Relaxed structures from a DFT study of Cu on Sc's site in Sc2O3 (Ia-3)

They can include metastable forms and reference structures, such as a clean host or a free molecule. Learned potentials proposed many of the starting structures, and made any amorphous part.

A periodic cell (CuO48Sc31, charge -2), relaxed in r2SCAN:
80
Lattice="0 0 -9.8336 0 9.8336 0 9.8336 0 0" pbc="T T T"
Sc 7.391 7.04 -9.815
Sc 2.425 7.742 -9.829
Cu 0.453 0.48 -9.376
O 3.533 1.297 -8.886
O 6.303 3.618 -8.908
O 1.389 6.194 -8.894
O 8.294 8.461 -8.753
O 8.807 1.493 -8.496
O 0.947 3.534 -8.537
O 5.85 6.291 -8.539
O 4.017 8.452 -8.534
O 6.191 0.938 -8.446
O 3.633 3.984 -8.436
O 8.542 5.801 -8.447
O 1.331 8.818 -8.352
Sc 9.798 7.413 -7.753
Sc 4.926 2.454 -7.732
Sc 7.739 0.005 -7.407
Sc 2.099 4.926 -7.38
Sc 7.024 4.895 -7.388
Sc 2.808 9.827 -7.382
Sc 9.826 2.455 -7.022
Sc 4.935 7.384 -7.023
O 1.295 0.948 -6.3
O 8.539 3.981 -6.292
O 3.633 5.855 -6.313
O 6.212 8.903 -6.299
O 3.983 1.397 -6.201
O 5.855 3.52 -6.199
O 0.925 6.305 -6.215
O 8.907 8.446 -6.173
O 6.317 6.2 -5.857
O 3.539 8.54 -5.855
O 8.453 1.299 -5.816
O 1.398 3.633 -5.849
Sc 9.832 -0.001 -4.91
Sc 2.454 2.1 -4.907
Sc 7.385 2.808 -4.897
Sc 4.92 4.919 -4.915
Sc 9.832 4.921 -4.915
Sc 2.446 7.024 -4.939
Sc 7.383 7.731 -4.913
Sc 4.917 9.831 -4.913
O 6.291 1.293 -3.984
O 3.521 3.633 -3.978
O 8.433 6.197 -3.985
O 1.386 8.54 -4.033
O 0.938 1.389 -3.642
O 8.905 3.534 -3.622
O 3.977 6.315 -3.632
O 5.849 8.433 -3.636
O 3.619 0.925 -3.531
O 6.202 3.975 -3.517
O 1.295 5.849 -3.543
O 8.542 8.884 -3.52
Sc 4.897 2.444 -2.809
Sc 0.018 7.388 -2.793
Sc 7.733 4.921 -2.45
Sc 7.041 0.017 -2.445
Sc 2.809 4.935 -2.448
Sc 2.082 9.797 -2.425
Sc 0.005 2.427 -2.094
Sc 4.923 7.382 -2.102
O 8.459 1.079 -1.539
O 1.299 4.018 -1.38
O 6.198 5.848 -1.4
O 1.081 8.294 -1.376
O 3.661 8.906 -1.389
O 5.801 1.384 -1.292
O 3.981 3.54 -1.294
O 8.886 6.315 -1.29
O 1.491 1.335 -1.025
O 8.445 3.661 -0.926
O 3.535 6.212 -0.929
O 6.316 8.542 -0.948
Sc 7.409 2.083 -0.037
Sc 2.452 2.811 -0.007
Sc -0.001 4.923 -0.001
Sc 4.922 4.918 -0.002
Sc 4.922 9.83 -0.001

A periodic cell (CuO48Sc31, atomic moments summing to 1.9 μB), relaxed in r2SCAN:
80
Lattice="0 0 -9.8336 0 9.8336 0 9.8336 0 0" pbc="T T T"
Sc 7.397 2.077 -9.823
Sc 2.446 2.799 -9.821
O 3.536 1.294 -8.898
O 6.317 3.623 -8.898
O 1.394 6.218 -8.902
O 8.486 8.569 -8.948
O 8.944 1.345 -8.571
O 5.859 6.319 -8.552
O 0.936 3.536 -8.543
O 3.955 8.446 -8.548
O 1.265 8.945 -8.489
O 6.217 0.932 -8.443
O 3.628 3.975 -8.441
O 8.545 5.877 -8.447
Sc 0.011 7.398 -7.76
Sc 4.928 2.46 -7.725
Sc 2.797 0.018 -7.386
Sc 2.106 4.926 -7.377
Sc 7.029 4.919 -7.383
Sc 7.753 9.82 -7.402
Sc 0.014 2.451 -7.038
Sc 4.909 7.379 -7.031
O 1.291 0.938 -6.299
O 8.551 3.974 -6.32
O 3.625 5.86 -6.309
O 6.208 8.893 -6.322
O 3.976 1.395 -6.207
O 5.858 3.528 -6.207
O 0.938 6.319 -6.212
O 8.899 8.439 -6.222
O 8.446 1.285 -5.881
O 1.394 3.628 -5.859
O 6.307 6.205 -5.863
O 3.513 8.552 -5.863
Sc -0.001 0 -4.918
Sc 4.917 0.001 -4.919
Sc 2.46 2.108 -4.908
Sc 7.378 2.801 -4.927
Sc -0.001 4.917 -4.918
Sc 4.916 4.917 -4.92
Sc 2.453 7.03 -4.913
Sc 7.371 7.726 -4.93
O 6.319 1.281 -3.975
O 3.526 3.628 -3.975
O 8.436 6.206 -3.981
O 1.387 8.546 -3.958
O 0.932 1.395 -3.617
O 8.892 3.513 -3.628
O 3.973 6.305 -3.63
O 5.854 8.438 -3.63
O 3.623 0.94 -3.516
O 6.207 3.973 -3.53
O 1.281 5.86 -3.518
O 8.54 8.895 -3.539
Sc 4.924 2.453 -2.808
Sc 9.816 7.383 -2.801
Sc 2.801 4.912 -2.456
Sc 7.727 4.907 -2.462
Sc 7.034 9.816 -2.452
Sc 2.076 0.014 -2.438
Sc 9.819 2.436 -2.079
Sc 4.904 7.373 -2.111
O 1.285 3.956 -1.391
O 6.204 5.856 -1.398
O 3.612 8.901 -1.396
O 8.567 0.888 -1.349
O 5.875 1.387 -1.29
O 3.973 3.515 -1.286
O 8.896 6.298 -1.295
O 0.888 8.487 -1.268
O 1.345 1.264 -0.891
O 8.437 3.614 -0.936
O 3.513 6.209 -0.941
O 6.296 8.539 -0.94
Cu 9.833 -0.001 -0.003
Sc 4.916 4.917 -0.002
Sc 9.831 4.917 -0.002
Sc 7.385 7.033 -0.018
Sc 2.434 7.755 -0.015
Sc 4.915 9.832 -0.002

A periodic cell (CuO48Sc31, charge +2), relaxed in r2SCAN:
80
Lattice="0 0 -9.8336 0 9.8336 0 9.8336 0 0" pbc="T T T"
Cu 0.005 0.005 -9.83
Sc 4.922 0.006 -9.828
Sc 7.381 2.098 -9.802
Sc 2.476 2.816 -9.781
Sc 0.005 4.923 -9.826
Sc 4.924 4.923 -9.827
O 8.57 8.608 -9
O 3.55 1.304 -8.896
O 6.331 3.636 -8.884
O 1.401 6.245 -8.89
O 9.011 1.276 -8.596
O 5.866 6.341 -8.554
O 1.237 9.014 -8.561
O 0.936 3.549 -8.531
O 3.919 8.453 -8.541
O 6.242 0.943 -8.433
O 3.63 3.983 -8.432
O 8.553 5.926 -8.439
Sc 4.945 2.476 -7.712
Sc 0.031 7.381 -7.737
Sc 2.815 0.054 -7.357
Sc 2.119 4.945 -7.359
Sc 7.037 4.941 -7.367
Sc 7.748 9.815 -7.368
Sc 0.052 2.478 -7.018
Sc 4.903 7.379 -7.024
O 1.302 0.937 -6.284
O 8.565 3.981 -6.327
O 3.629 5.869 -6.297
O 6.209 8.896 -6.32
O 3.981 1.401 -6.203
O 5.869 3.537 -6.202
O 0.949 6.333 -6.197
O 8.902 8.445 -6.231
O 8.453 1.292 -5.913
O 1.401 3.631 -5.851
O 6.309 6.214 -5.858
O 3.505 8.567 -5.854
Sc 0.007 0.006 -4.91
Sc 4.923 0.006 -4.911
Sc 2.474 2.121 -4.888
Sc 7.38 2.808 -4.93
Sc 0.006 4.923 -4.911
Sc 4.922 4.922 -4.912
Sc 2.466 7.038 -4.894
Sc 7.371 7.724 -4.934
O 6.341 1.279 -3.967
O 3.537 3.63 -3.964
O 8.444 6.215 -3.97
O 1.394 8.553 -3.908
O 0.943 1.402 -3.59
O 8.896 3.514 -3.625
O 3.976 6.307 -3.619
O 5.864 8.445 -3.62
O 3.637 0.95 -3.503
O 6.215 3.975 -3.526
O 1.28 5.866 -3.494
O 8.542 8.91 -3.539
Sc 4.942 2.465 -2.796
Sc 9.79 7.371 -2.804
Sc 2.097 0.033 -2.454
Sc 2.807 4.903 -2.454
Sc 7.725 4.901 -2.462
Sc 7.03 9.791 -2.462
Sc 9.815 2.466 -2.085
Sc 4.901 7.371 -2.11
O 1.291 3.921 -1.381
O 6.214 5.864 -1.39
O 3.603 8.903 -1.39
O 8.608 0.834 -1.263
O 5.926 1.393 -1.28
O 3.981 3.506 -1.267
O 8.911 6.295 -1.292
O 0.836 8.57 -1.226
O 8.444 3.603 -0.932
O 3.514 6.209 -0.939
O 6.295 8.541 -0.923
O 1.276 1.237 -0.821
Sc 7.371 7.029 -0.043
Sc 2.467 7.748 -0.019

A periodic cell (CuO48Sc31, charge -1, atomic moments summing to 1 μB), relaxed in r2SCAN:
80
Lattice="0 0 -9.8336 0 9.8336 0 9.8336 0 0" pbc="T T T"
Sc 7.388 2.098 -9.805
Sc 2.436 2.788 -9.832
O 3.52 1.292 -8.898
O 6.297 3.635 -8.893
O 1.393 6.21 -8.903
O 8.45 8.582 -8.912
O 5.858 6.321 -8.551
O 0.937 3.533 -8.541
O 3.976 8.447 -8.545
O 1.275 8.924 -8.5
O 6.173 0.927 -8.435
O 8.769 1.534 -8.443
O 3.62 3.981 -8.442
O 8.543 5.869 -8.447
Sc 0.006 7.421 -7.771
Sc 4.908 2.459 -7.73
Sc 2.788 0.003 -7.403
Sc 7.749 0.034 -7.398
Sc 2.097 4.923 -7.379
Sc 7.021 4.92 -7.381
Sc 9.815 2.462 -7.016
Sc 4.918 7.391 -7.03
O 1.285 0.939 -6.312
O 8.536 3.996 -6.298
O 3.631 5.856 -6.318
O 6.211 8.904 -6.312
O 3.972 1.394 -6.209
O 5.851 3.525 -6.206
O 0.931 6.322 -6.221
O 8.897 8.449 -6.222
O 6.306 6.21 -5.859
O 3.521 8.545 -5.867
O 8.443 1.293 -5.807
O 1.402 3.639 -5.844
Sc -0.001 -0.001 -4.92
Sc 4.915 -0.001 -4.92
Sc 2.452 2.097 -4.913
Sc 7.378 2.814 -4.906
Sc 4.915 4.917 -4.918
Sc 9.833 4.917 -4.919
Sc 2.453 7.02 -4.931
Sc 7.38 7.736 -4.927
O 6.31 1.288 -3.972
O 3.523 3.623 -3.98
O 8.429 6.194 -3.993
O 1.388 8.54 -4.03
O 0.934 1.383 -3.618
O 8.9 3.511 -3.616
O 3.98 6.308 -3.633
O 5.86 8.439 -3.63
O 3.621 0.93 -3.526
O 6.201 3.977 -3.52
O 1.296 5.837 -3.54
O 8.546 8.893 -3.528
Sc 4.912 2.444 -2.809
Sc 0.017 7.371 -2.821
Sc 2.811 4.913 -2.457
Sc 7.734 4.909 -2.459
Sc 2.084 9.8 -2.441
Sc 7.043 9.829 -2.436
Sc 9.827 2.411 -2.067
Sc 4.922 7.374 -2.109
O 1.288 3.964 -1.392
O 6.211 5.852 -1.395
O 1.057 8.304 -1.393
O 3.658 8.906 -1.403
O 8.557 0.906 -1.336
O 5.856 1.387 -1.295
O 3.973 3.512 -1.288
O 8.893 6.299 -1.298
O 1.384 1.254 -0.93
O 8.438 3.622 -0.936
O 3.534 6.199 -0.945
O 6.311 8.54 -0.941
Sc 4.916 0 -0.003
Sc -0.001 4.916 -0.002
Sc 4.915 4.916 -0.002
Sc 7.395 7.045 -0.007
Sc 2.442 7.736 -0.032
Cu -0.001 9.828 -0.007

A periodic cell (CuO48Sc31, charge +1, atomic moments summing to 0.9 μB), relaxed in r2SCAN:
80
Lattice="0 0 -9.8336 0 9.8336 0 9.8336 0 0" pbc="T T T"
Sc 7.383 2.091 -9.801
Sc 2.454 2.801 -9.802
O 8.552 8.623 -9.011
O 3.537 1.297 -8.91
O 6.317 3.63 -8.895
O 1.394 6.232 -8.905
O 5.861 6.333 -8.568
O 3.921 8.448 -8.555
O 1.228 9.007 -8.578
O 8.923 1.373 -8.545
O 0.935 3.543 -8.544
O 8.545 5.912 -8.453
O 6.21 0.932 -8.44
O 3.619 3.974 -8.449
Sc 0.019 7.39 -7.766
Sc 4.929 2.466 -7.725
Sc 2.801 0.039 -7.385
Sc 7.751 0.007 -7.384
Sc 2.104 4.933 -7.374
Sc 7.028 4.933 -7.382
Sc 0.019 2.466 -7.027
Sc 4.901 7.379 -7.041
O 1.291 0.932 -6.303
O 8.549 3.98 -6.326
O 3.626 5.859 -6.317
O 6.207 8.893 -6.331
O 3.97 1.393 -6.216
O 5.859 3.529 -6.213
O 0.935 6.327 -6.22
O 8.894 8.443 -6.248
O 8.444 1.286 -5.879
O 1.4 3.628 -5.858
O 6.301 6.209 -5.874
O 3.507 8.554 -5.875
Sc 2.46 2.108 -4.902
Sc 7.373 2.803 -4.93
Sc 0 4.914 -4.925
Sc 4.917 4.917 -4.925
Sc 2.458 7.024 -4.922
Sc 7.371 7.719 -4.944
Sc 0.001 9.83 -4.925
Sc 4.915 9.83 -4.926
O 6.325 1.273 -3.977
O 3.534 3.62 -3.979
O 8.434 6.199 -3.993
O 1.389 8.542 -3.975
O 0.937 1.386 -3.6
O 8.894 3.503 -3.629
O 3.972 6.3 -3.636
O 5.862 8.437 -3.634
O 3.628 0.935 -3.52
O 6.206 3.968 -3.534
O 1.283 5.849 -3.523
O 8.543 8.897 -3.547
Sc 4.931 2.448 -2.807
Sc 9.814 7.364 -2.823
Sc 2.803 4.894 -2.469
Sc 7.724 4.899 -2.475
Sc 2.082 9.821 -2.467
Sc 7.031 9.788 -2.466
Sc 9.814 2.439 -2.085
Sc 4.905 7.364 -2.125
O 1.285 3.919 -1.396
O 6.21 5.854 -1.401
O 3.623 8.898 -1.41
O 8.604 0.822 -1.271
O 5.914 1.382 -1.294
O 3.972 3.498 -1.281
O 8.9 6.285 -1.307
O 0.916 8.451 -1.308
O 3.515 6.198 -0.956
O 8.438 3.597 -0.946
O 6.296 8.532 -0.94
O 1.28 1.206 -0.841
Sc 7.378 7.025 -0.051
Cu 9.833 -0.001 -0.007
Sc 4.916 4.915 -0.006
Sc 9.831 4.914 -0.007
Sc 2.449 7.738 -0.049
Sc 4.915 9.83 -0.009

A periodic cell (CuO48Sc31, charge -2), relaxed in r2SCAN:
80
Lattice="0 0 -9.8336 0 9.8336 0 9.8336 0 0" pbc="T T T"
Sc 7.358 2.097 -9.831
Sc 2.474 2.801 -9.827
Sc 0.001 4.915 -9.831
Sc 4.909 4.921 -9.819
Sc 7.363 7.021 -9.828
Sc 2.477 7.752 -9.796
Sc 0.009 9.83 -9.822
Sc 4.877 9.824 -9.781
O 3.653 1.403 -9.073
O 6.299 3.616 -8.901
O 1.395 6.198 -8.896
O 8.413 8.54 -8.894
O 4.074 8.315 -8.643
O 8.895 1.391 -8.544
O 0.927 3.527 -8.544
O 5.88 6.282 -8.531
O 1.228 8.868 -8.481
O 6.222 0.923 -8.433
O 3.613 4.008 -8.436
O 8.55 5.845 -8.445
Sc 4.864 2.4 -7.734
Sc 0.007 7.383 -7.728
Sc 2.092 4.914 -7.376
Sc 7.014 4.91 -7.376
Sc 7.728 9.832 -7.377
Sc 0.013 2.442 -7.021
Sc 4.886 7.413 -7.029
Cu 2.363 9.241 -6.963
O 1.236 0.984 -6.273
O 8.55 3.982 -6.301
O 3.61 5.846 -6.312
O 6.213 8.903 -6.319
O 5.878 3.554 -6.214
O 0.909 6.289 -6.198
O 8.885 8.436 -6.202
O 4.061 1.519 -6.111
O 8.411 1.289 -5.857
O 6.3 6.216 -5.851
O 1.394 3.64 -5.848
O 3.614 8.483 -5.705
Sc 4.908 0.049 -4.965
Sc 2.472 2.084 -4.963
Sc 0.013 0.01 -4.931
Sc 7.361 2.814 -4.927
Sc 4.907 4.911 -4.931
Sc 9.829 4.909 -4.913
Sc 2.452 7.015 -4.921
Sc 7.356 7.734 -4.914
O 6.319 1.303 -3.965
O 3.516 3.633 -3.974
O 8.427 6.203 -3.974
O 1.381 8.539 -3.971
O 0.925 1.385 -3.61
O 8.883 3.521 -3.623
O 3.979 6.296 -3.622
O 5.858 8.45 -3.63
O 3.621 0.941 -3.511
O 6.199 3.984 -3.524
O 1.279 5.856 -3.518
O 8.539 8.893 -3.521
Sc 4.909 2.451 -2.804
Sc 9.826 7.385 -2.809
Sc 2.098 0.003 -2.458
Sc 7.014 0 -2.454
Sc 2.81 4.917 -2.457
Sc 7.718 4.915 -2.454
Sc 9.831 2.45 -2.102
Sc 4.908 7.391 -2.11
O 8.542 0.94 -1.393
O 1.28 3.981 -1.403
O 6.198 5.852 -1.391
O 3.616 8.894 -1.411
O 5.872 1.393 -1.296
O 3.984 3.55 -1.301
O 8.889 6.308 -1.29
O 0.926 8.447 -1.299
O 6.322 8.534 -0.959
O 1.377 1.291 -0.938
O 8.433 3.628 -0.935
O 3.514 6.207 -0.943

A periodic cell (CuO48Sc31), relaxed in r2SCAN:
80
Lattice="0 0 -9.8336 0 9.8336 0 9.8336 0 0" pbc="T T T"
Sc 4.917 0.051 -9.817
Sc 4.901 4.943 -9.832
Sc 7.368 7.041 -9.828
Sc 2.463 7.768 -9.805
O 3.65 1.436 -9.125
O 6.296 3.644 -8.904
O 1.376 6.243 -8.886
O 8.495 8.552 -8.897
O 8.898 1.41 -8.557
O 0.922 3.547 -8.553
O 5.81 6.367 -8.545
O 6.237 0.941 -8.44
O 3.611 4.02 -8.45
O 8.52 5.86 -8.427
O 3.852 8.614 -8.388
O 1.321 8.962 -8.373
Sc 4.881 2.432 -7.792
Sc 9.829 7.356 -7.701
Cu 2.637 -0.001 -7.378
Sc 2.095 4.918 -7.375
Sc 6.993 4.917 -7.376
Sc 7.749 9.832 -7.376
Sc 9.829 2.475 -7.053
Sc 4.882 7.401 -6.961
O 1.325 0.874 -6.383
O 3.856 1.215 -6.363
O 8.523 3.973 -6.328
O 3.612 5.817 -6.3
O 6.238 8.89 -6.312
O 5.812 3.468 -6.208
O 0.923 6.289 -6.197
O 8.898 8.421 -6.196
O 8.492 1.279 -5.857
O 1.38 3.592 -5.863
O 6.296 6.19 -5.846
O 3.653 8.395 -5.624
Sc 2.466 2.066 -4.95
Sc 7.37 2.792 -4.927
Sc 4.904 4.89 -4.92
Sc 9.828 4.902 -4.912
Sc 2.472 6.986 -4.889
Sc 7.376 7.711 -4.909
Sc 0.009 9.783 -4.908
Sc 4.917 9.783 -4.937
O 6.319 1.283 -3.99
O 3.512 3.595 -4.007
O 8.444 6.198 -3.973
O 1.391 8.528 -3.947
O 0.948 1.386 -3.671
O 3.637 0.936 -3.553
O 8.887 3.513 -3.638
O 3.995 6.263 -3.594
O 5.88 8.431 -3.612
O 6.208 3.968 -3.532
O 1.274 5.833 -3.509
O 8.558 8.892 -3.522
Sc 4.921 2.454 -2.819
Sc 0.007 7.364 -2.792
Sc 2.126 0.002 -2.461
Sc 7.025 0 -2.46
Sc 2.82 4.915 -2.459
Sc 7.715 4.915 -2.461
Sc 0.005 2.468 -2.127
Sc 4.92 7.379 -2.099
O 8.556 0.945 -1.396
O 1.273 3.998 -1.41
O 6.209 5.862 -1.387
O 3.637 8.9 -1.365
O 5.879 1.404 -1.304
O 3.993 3.568 -1.323
O 8.886 6.317 -1.282
O 0.947 8.449 -1.251
O 1.392 1.307 -0.972
O 8.443 3.634 -0.948
O 3.51 6.238 -0.912
O 6.32 8.553 -0.928
Sc 0.008 0.049 -0.014
Sc 7.374 2.122 -0.008
Sc 2.472 2.847 -0.026
Sc 9.828 4.93 -0.008

A periodic cell (CuO48Sc31, atomic moments summing to 1.9 μB), relaxed in r2SCAN:
80
Lattice="0 0 -9.8336 0 9.8336 0 9.8336 0 0" pbc="T T T"
Sc 0.03 0.023 -9.815
Sc 4.91 0.018 -9.819
Sc 9.828 4.925 -9.832
Sc 7.379 7.036 -9.826
Sc 2.463 7.752 -9.81
O 3.493 1.287 -8.896
O 6.306 3.632 -8.896
O 1.394 6.217 -8.893
O 8.475 8.553 -8.895
O 8.897 1.399 -8.544
O 0.935 3.534 -8.549
O 5.838 6.331 -8.545
O 3.977 8.494 -8.499
O 6.21 0.944 -8.443
O 3.623 3.978 -8.446
O 8.541 5.867 -8.432
O 1.348 8.925 -8.407
Sc 4.904 2.447 -7.739
Sc 0.025 7.388 -7.718
Cu 2.825 0.006 -7.38
Sc 2.105 4.917 -7.376
Sc 7.022 4.918 -7.376
Sc 7.732 9.832 -7.377
Sc 0.024 2.447 -7.036
Sc 4.904 7.386 -7.008
O 1.346 0.912 -6.346
O 3.97 1.336 -6.254
O 8.541 3.966 -6.317
O 3.623 5.852 -6.307
O 6.212 8.888 -6.308
O 5.837 3.502 -6.206
O 0.933 6.3 -6.203
O 8.897 8.435 -6.206
O 8.474 1.278 -5.858
O 1.395 3.617 -5.858
O 6.306 6.199 -5.854
O 3.497 8.545 -5.855
Sc 2.461 2.083 -4.938
Sc 7.377 2.796 -4.925
Sc 4.914 4.911 -4.918
Sc 9.829 4.907 -4.918
Sc 2.448 7.019 -4.921
Sc 7.379 7.719 -4.915
Sc 0.033 9.81 -4.935
Sc 4.909 9.815 -4.934
O 6.307 1.281 -3.987
O 3.523 3.618 -3.988
O 8.443 6.203 -3.974
O 1.398 8.533 -3.959
O 0.944 1.389 -3.65
O 8.889 3.518 -3.634
O 3.975 6.308 -3.628
O 5.855 8.437 -3.629
O 3.631 0.932 -3.54
O 6.207 3.972 -3.528
O 1.284 5.849 -3.523
O 8.551 8.895 -3.531
Sc 4.915 2.454 -2.817
Sc 0 7.374 -2.799
Sc 2.113 0.001 -2.46
Sc 7.029 0 -2.458
Sc 2.808 4.915 -2.46
Sc 7.721 4.917 -2.459
Sc 0 2.46 -2.119
Sc 4.916 7.378 -2.104
O 8.552 0.939 -1.389
O 1.283 3.985 -1.394
O 6.206 5.86 -1.389
O 3.631 8.901 -1.379
O 5.855 1.399 -1.288
O 3.975 3.524 -1.29
O 8.89 6.314 -1.284
O 0.945 8.445 -1.268
O 1.396 1.297 -0.959
O 8.442 3.63 -0.944
O 3.522 6.216 -0.932
O 6.306 8.551 -0.93
Sc 7.381 2.111 -0.002
Sc 2.446 2.813 -0.001
Sc 4.914 4.922 0

A periodic cell (CuO48Sc31, charge +2), relaxed in r2SCAN:
80
Lattice="0 0 -9.8336 0 9.8336 0 9.8336 0 0" pbc="T T T"
Sc 7.383 7.042 -9.832
Sc 2.457 7.732 -9.829
O 6.303 3.641 -8.89
O 1.383 6.231 -8.882
O 8.521 8.552 -8.892
O 3.417 1.237 -8.823
O 8.895 1.395 -8.551
O 0.924 3.542 -8.553
O 5.801 6.371 -8.557
O 6.205 0.943 -8.448
O 3.622 3.947 -8.448
O 8.521 5.866 -8.42
O 3.946 8.561 -8.44
O 1.415 8.957 -8.363
Sc 4.923 2.458 -7.751
Sc 0.006 7.349 -7.696
Sc 2.107 4.905 -7.377
Sc 7.022 4.906 -7.376
Cu 2.832 9.832 -7.375
Sc 7.738 9.821 -7.375
Sc 0.004 2.464 -7.06
Sc 4.92 7.358 -6.993
O 1.404 0.869 -6.386
O 3.941 1.243 -6.313
O 8.52 3.943 -6.325
O 3.621 5.857 -6.305
O 6.207 8.87 -6.301
O 5.799 3.447 -6.193
O 0.924 6.27 -6.199
O 8.896 8.416 -6.2
O 8.515 1.257 -5.857
O 1.384 3.585 -5.869
O 6.304 6.173 -5.862
O 3.432 8.563 -5.913
Sc 2.454 2.084 -4.921
Sc 7.38 2.77 -4.919
Sc 4.904 4.9 -4.908
Sc 9.818 4.886 -4.914
Sc 2.413 6.989 -4.907
Sc 7.386 7.692 -4.913
Sc 0.019 9.766 -4.913
Sc 4.936 9.784 -4.905
O 6.304 1.256 -3.996
O 3.515 3.606 -3.986
O 8.444 6.188 -3.967
O 1.404 8.513 -3.943
O 0.952 1.376 -3.677
O 3.639 0.92 -3.559
O 8.878 3.502 -3.64
O 3.96 6.309 -3.634
O 5.856 8.423 -3.626
O 6.199 3.955 -3.533
O 1.273 5.829 -3.525
O 8.557 8.88 -3.53
Sc 4.913 2.45 -2.815
Sc 9.83 7.353 -2.782
Sc 2.799 4.906 -2.459
Sc 7.707 4.907 -2.458
Sc 2.126 9.822 -2.462
Sc 7.04 9.824 -2.46
Sc 9.827 2.461 -2.136
Sc 4.912 7.362 -2.105
O 8.558 0.934 -1.388
O 1.274 3.981 -1.392
O 6.199 5.858 -1.384
O 3.638 8.894 -1.358
O 5.852 1.392 -1.287
O 3.958 3.504 -1.283
O 8.878 6.31 -1.277
O 0.953 8.438 -1.242
O 1.405 1.297 -0.979
O 8.443 3.626 -0.95
O 3.514 6.209 -0.932
O 6.306 8.556 -0.919
Sc 0.021 0.044 -0.005
Sc 4.942 0.021 -0.011
Sc 7.384 2.12 -0.005
Sc 2.409 2.821 -0.016
Sc 4.902 4.914 -0.009
Sc 9.817 4.927 -0.004

A periodic cell (CuO48Sc31, charge +2, atomic moments summing to 1.9 μB), relaxed in r2SCAN:
80
Lattice="0 0 -9.8336 0 9.8336 0 9.8336 0 0" pbc="T T T"
Sc 7.378 7.043 -9.828
O 3.514 1.274 -8.892
O 6.299 3.633 -8.896
O 8.524 8.55 -8.874
O 1.379 6.345 -8.836
O 8.854 1.43 -8.585
O 0.932 3.583 -8.576
O 3.622 3.983 -8.454
O 5.838 6.334 -8.546
O 3.92 8.459 -8.531
O 6.199 0.938 -8.44
O 8.532 5.848 -8.424
O 1.146 9.338 -7.916
Sc 4.906 2.461 -7.739
Sc 9.756 7.296 -7.64
Cu 3.111 0.001 -7.375
Sc 7.727 0 -7.376
Sc 2.118 4.917 -7.377
Sc 6.994 4.916 -7.376
Sc 9.754 2.539 -7.114
Sc 4.905 7.372 -7.011
O 1.157 0.486 -6.848
O 8.532 3.984 -6.326
O 3.621 5.85 -6.299
O 6.2 8.895 -6.312
O 3.916 1.375 -6.218
O 5.837 3.499 -6.204
O 0.932 6.25 -6.177
O 8.853 8.403 -6.167
O 8.529 1.283 -5.878
O 1.379 3.487 -5.917
O 6.3 6.199 -5.856
O 3.515 8.561 -5.86
Sc 2.542 2.164 -4.853
Sc 7.377 2.788 -4.923
Sc 0.006 4.885 -4.89
Sc 4.932 4.923 -4.918
Sc 2.459 7.023 -4.914
Sc 7.358 7.693 -4.901
Sc 4.927 9.815 -4.912
Sc 9.782 9.753 -4.861
O 6.327 1.277 -3.99
O 3.53 3.633 -3.973
O 8.464 6.194 -3.969
O 1.39 8.53 -3.936
O 0.972 1.377 -3.742
O 8.89 3.505 -3.642
O 3.983 6.309 -3.631
O 5.861 8.444 -3.627
O 3.658 0.954 -3.506
O 6.218 3.973 -3.53
O 1.296 5.841 -3.517
O 8.555 8.878 -3.502
Sc 4.951 2.464 -2.791
Sc 0.015 7.35 -2.773
Sc 2.138 0.001 -2.459
Sc 7.022 0 -2.459
Sc 2.818 4.916 -2.458
Sc 7.725 4.917 -2.458
Sc 0.015 2.484 -2.145
Sc 4.95 7.37 -2.126
O 8.555 0.956 -1.418
O 1.295 3.993 -1.401
O 6.217 5.86 -1.388
O 3.657 8.881 -1.41
O 5.861 1.39 -1.29
O 3.984 3.524 -1.286
O 8.892 6.327 -1.276
O 0.973 8.456 -1.175
O 1.388 1.301 -0.983
O 8.464 3.639 -0.949
O 3.528 6.202 -0.944
O 6.327 8.555 -0.927
Sc 9.78 0.079 -0.056
Sc 2.543 7.672 -0.061
Sc 4.926 0.017 -0.006
Sc 7.359 2.14 -0.017
Sc 2.458 2.808 -0.006
Sc 0.005 4.948 -0.026
Sc 4.932 4.912 0
